Relaxed structures: Rb2MnHgCl6

In Rb2MnHgCl6, one Cl atom in 18 was replaced by S, Se or Br. All runs used one cell of 30 atoms, in which the atoms and the lattice relaxed.

Rb2MnHgCl6 (I4/mmm), spin-polarized, not the ground state, relaxed in PBEsol:
{"group": "I4/mmm", "cell": {"a": 7.221, "c": 10.199}, "sites": [["Cl", "4e", 0, 0, 0.2575], ["Cl", "8h", 0.2394, 0.2394, 0.5], ["Hg", "2a", 0, 0, 0], ["Mn", "2b", 0, 0, 0.5], ["Rb", "4d", 0, 0.5, 0.25]]}

Rb2MnHgCl6 (I4/mmm), spin-polarized, not the ground state, relaxed in r2SCAN:
{"group": "I4/mmm", "cell": {"a": 7.303, "c": 10.321}, "sites": [["Cl", "4e", 0, 0, 0.2578], ["Cl", "8h", 0.2425, 0.2425, 0.5], ["Hg", "2a", 0, 0, 0], ["Mn", "2b", 0, 0, 0.5], ["Rb", "4d", 0, 0.5, 0.25]]}

Rb2MnHgCl6 (I4/mmm), spin-polarized, not the ground state, relaxed in HSE06:
{"group": "I4/mmm", "cell": {"a": 7.345, "c": 10.372}, "sites": [["Cl", "4e", 0, 0, 0.2548], ["Cl", "8h", 0.243, 0.243, 0.5], ["Hg", "2a", 0, 0, 0], ["Mn", "2b", 0, 0, 0.5], ["Rb", "4d", 0, 0.5, 0.25]]}

S substituting for Cl in Rb2MnHgCl6 (I4/mmm), 1 in 18, spin-polarized, not the ground state, relaxed in PBEsol:
{"group": "Fmm2", "cell": {"a": 10.25, "b": 30.796, "c": 10.132}, "sites": [["Cl", "4a", 0, 0, 0.5564], ["Cl", "8c", 0, 0.0786, 0.8216], ["Cl", "8c", 0, 0.0935, 0.3415], ["Cl", "8c", 0, 0.1672, 0.0902], ["Cl", "8c", 0, 0.1711, 0.58], ["Cl", "8c", 0, 0.2453, 0.3324], ["Cl", "8d", 0.2197, 0, 0.8269], ["Cl", "16e", 0.2414, 0.1689, 0.3348], ["Hg", "4a", 0, 0, 0.3205], ["Hg", "8c", 0, 0.1651, 0.835], ["Mn", "4a", 0, 0, 0.8672], ["Mn", "8c", 0, 0.1686, 0.336], ["Rb", "8b", 0.25, 0.25, 0.0848], ["Rb", "16e", 0.2484, 0.0811, 0.0825], ["S", "4a", 0, 0, 0.0901]]}

S substituting for Cl in Rb2MnHgCl6 (I4/mmm), 1 in 18, spin-polarized, not the ground state, relaxed in r2SCAN:
{"group": "Fmm2", "cell": {"a": 10.376, "b": 31.227, "c": 10.235}, "sites": [["Cl", "4a", 0, 0, 0.5567], ["Cl", "8c", 0, 0.0794, 0.8205], ["Cl", "8c", 0, 0.0929, 0.3408], ["Cl", "8c", 0, 0.1671, 0.0871], ["Cl", "8c", 0, 0.1708, 0.5817], ["Cl", "8c", 0, 0.2455, 0.3323], ["Cl", "8d", 0.2209, 0, 0.8296], ["Cl", "16e", 0.2431, 0.1687, 0.3342], ["Hg", "4a", 0, 0, 0.3216], ["Hg", "8c", 0, 0.1655, 0.8344], ["Mn", "4a", 0, 0, 0.8664], ["Mn", "8c", 0, 0.1684, 0.3357], ["Rb", "8b", 0.25, 0.25, 0.0842], ["Rb", "16e", 0.2495, 0.0826, 0.0833], ["S", "4a", 0, 0, 0.0926]]}

S substituting for Cl in Rb2MnHgCl6 (I4/mmm), 1 in 18, spin-polarized, not the ground state, relaxed in HSE06:
{"group": "Fmm2", "cell": {"a": 10.598, "b": 32.222, "c": 10.282}, "sites": [["Cl", "4a", 0, 0, 0.5424], ["Cl", "8c", 0, 0.0709, 0.8213], ["Cl", "8c", 0, 0.0933, 0.3451], ["Cl", "8c", 0, 0.1605, 0.0718], ["Cl", "8c", 0, 0.1663, 0.6026], ["Cl", "8c", 0, 0.2438, 0.3367], ["Cl", "8d", 0.2128, 0, 0.8233], ["Cl", "16e", 0.2353, 0.1695, 0.3365], ["Hg", "4a", 0, 0, 0.3128], ["Hg", "8c", 0, 0.1704, 0.8383], ["Mn", "4a", 0, 0, 0.8555], ["Mn", "8c", 0, 0.1672, 0.3395], ["Rb", "8b", 0.25, 0.25, 0.0888], ["Rb", "16e", 0.2451, 0.0796, 0.0798], ["S", "4a", 0, 0, 0.0895]]}

Se substituting for Cl in Rb2MnHgCl6 (I4/mmm), 1 in 18, spin-polarized, not the ground state, relaxed in PBEsol:
{"group": "Fmm2", "cell": {"a": 10.258, "b": 30.806, "c": 10.195}, "sites": [["Cl", "4a", 0, 0, 0.5635], ["Cl", "8c", 0, 0.0785, 0.8156], ["Cl", "8c", 0, 0.0935, 0.3468], ["Cl", "8c", 0, 0.1659, 0.0917], ["Cl", "8c", 0, 0.1721, 0.5807], ["Cl", "8c", 0, 0.245, 0.3315], ["Cl", "8d", 0.2203, 0, 0.8219], ["Cl", "16e", 0.2435, 0.1687, 0.3358], ["Hg", "4a", 0, 0, 0.3278], ["Hg", "8c", 0, 0.1654, 0.8363], ["Mn", "4a", 0, 0, 0.8515], ["Mn", "8c", 0, 0.1685, 0.3377], ["Rb", "8b", 0.25, 0.25, 0.0857], ["Rb", "16e", 0.2496, 0.0835, 0.5826], ["Se", "4a", 0, 0, 0.0876]]}

Se substituting for Cl in Rb2MnHgCl6 (I4/mmm), 1 in 18, spin-polarized, not the ground state, relaxed in r2SCAN:
{"group": "Fmm2", "cell": {"a": 10.411, "b": 31.339, "c": 10.236}, "sites": [["Cl", "4a", 0, 0, 0.5684], ["Cl", "8c", 0, 0.0803, 0.8157], ["Cl", "8c", 0, 0.0925, 0.3477], ["Cl", "8c", 0, 0.1656, 0.0885], ["Cl", "8c", 0, 0.1723, 0.5825], ["Cl", "8c", 0, 0.2457, 0.3317], ["Cl", "8d", 0.2251, 0, 0.8272], ["Cl", "16e", 0.2432, 0.1687, 0.3351], ["Hg", "4a", 0, 0, 0.3293], ["Hg", "8c", 0, 0.1662, 0.8354], ["Mn", "4a", 0, 0, 0.839], ["Mn", "8c", 0, 0.1683, 0.3373], ["Rb", "8b", 0.25, 0.25, 0.0849], ["Rb", "16e", 0.2496, 0.0854, 0.5832], ["Se", "4a", 0, 0, 0.0882]]}

Br substituting for Cl in Rb2MnHgCl6 (I4/mmm), 1 in 18, spin-polarized, not the ground state, relaxed in PBEsol:
{"group": "Fmm2", "cell": {"a": 10.234, "b": 30.634, "c": 10.298}, "sites": [["Br", "4a", 0, 0, 0.9199], ["Cl", "4a", 0, 0, 0.4161], ["Cl", "8c", 0, 0.0809, 0.1745], ["Cl", "8c", 0, 0.0873, 0.6572], ["Cl", "8c", 0, 0.1652, 0.9056], ["Cl", "8c", 0, 0.1691, 0.4254], ["Cl", "8c", 0, 0.2471, 0.6683], ["Cl", "8d", 0.2318, 0, 0.1704], ["Cl", "16e", 0.2408, 0.1672, 0.6657], ["Hg", "4a", 0, 0, 0.6642], ["Hg", "8c", 0, 0.1669, 0.1651], ["Mn", "4a", 0, 0, 0.1783], ["Mn", "8c", 0, 0.167, 0.6649], ["Rb", "8b", 0.25, 0.25, 0.4156], ["Rb", "16e", 0.2474, 0.0864, 0.4162]]}

Br substituting for Cl in Rb2MnHgCl6 (I4/mmm), 1 in 18, spin-polarized, not the ground state, relaxed in r2SCAN:
{"group": "Fmm2", "cell": {"a": 10.346, "b": 31.017, "c": 10.408}, "sites": [["Br", "4a", 0, 0, 0.917], ["Cl", "4a", 0, 0, 0.4178], ["Cl", "8c", 0, 0.0812, 0.1743], ["Cl", "8c", 0, 0.0873, 0.658], ["Cl", "8c", 0, 0.1655, 0.9075], ["Cl", "8c", 0, 0.169, 0.424], ["Cl", "8c", 0, 0.2474, 0.6677], ["Cl", "8d", 0.2352, 0, 0.1684], ["Cl", "16e", 0.2434, 0.1673, 0.6659], ["Hg", "4a", 0, 0, 0.6637], ["Hg", "8c", 0, 0.1669, 0.1656], ["Mn", "4a", 0, 0, 0.1778], ["Mn", "8c", 0, 0.167, 0.6652], ["Rb", "8b", 0.25, 0.25, 0.4159], ["Rb", "16e", 0.2477, 0.0858, 0.4167]]}

Br substituting for Cl in Rb2MnHgCl6 (I4/mmm), 1 in 18, spin-polarized, not the ground state, relaxed in HSE06:
{"group": "Fmm2", "cell": {"a": 10.393, "b": 31.265, "c": 10.463}, "sites": [["Br", "4a", 0, 0, 0.9127], ["Cl", "4a", 0, 0, 0.4219], ["Cl", "8c", 0, 0.0814, 0.1753], ["Cl", "8c", 0, 0.0876, 0.657], ["Cl", "8c", 0, 0.1654, 0.9089], ["Cl", "8c", 0, 0.1694, 0.4227], ["Cl", "8c", 0, 0.2476, 0.668], ["Cl", "8d", 0.2352, 0, 0.1664], ["Cl", "16e", 0.2457, 0.1674, 0.6658], ["Hg", "4a", 0, 0, 0.6639], ["Hg", "8c", 0, 0.1669, 0.1658], ["Mn", "4a", 0, 0, 0.1795], ["Mn", "8c", 0, 0.1671, 0.6652], ["Rb", "8b", 0.25, 0.25, 0.4158], ["Rb", "16e", 0.2478, 0.086, 0.4172]]}
